Relaxed structures: Hf3GeO8

In Hf3GeO8, every Hf atom was replaced by Si, Ti or Nb. Each began in the structure of Hf3GeO8, and the atoms and the lattice relaxed within its symmetry.

Si3GeO8 (P4/mmm), unstable to distortion according to a learned potential, relaxed in PBE (VASP):
{"group": "P4/mmm", "cell": {"a": 3.283, "c": 9.303}, "sites": [["Ge", "1b", 0, 0, 0.5], ["O", "4i", 0, 0.5, 0.1233], ["O", "4i", 0, 0.5, 0.3691], ["Si", "1a", 0, 0, 0], ["Si", "2h", 0.5, 0.5, 0.2468]]}

Ti3GeO8 (P4/mmm), unstable to distortion according to a learned potential, relaxed in PBE (VASP):
{"group": "P4/mmm", "cell": {"a": 3.421, "c": 9.664}, "sites": [["Ge", "1b", 0, 0, 0.5], ["O", "4i", 0, 0.5, 0.125], ["O", "4i", 0, 0.5, 0.3757], ["Ti", "1a", 0, 0, 0], ["Ti", "2h", 0.5, 0.5, 0.2493]]}

Ti3GeO8 (P4/mmm), held on the lattice of Hf3GeO8, relaxed in PBE (VASP):
{"group": "P4/mmm", "cell": {"a": 3.557, "c": 10.054}, "sites": [["Ge", "1b", 0, 0, 0.5], ["O", "4i", 0, 0.5, 0.1247], ["O", "4i", 0, 0.5, 0.3742], ["Ti", "1a", 0, 0, 0], ["Ti", "2h", 0.5, 0.5, 0.2487]]}
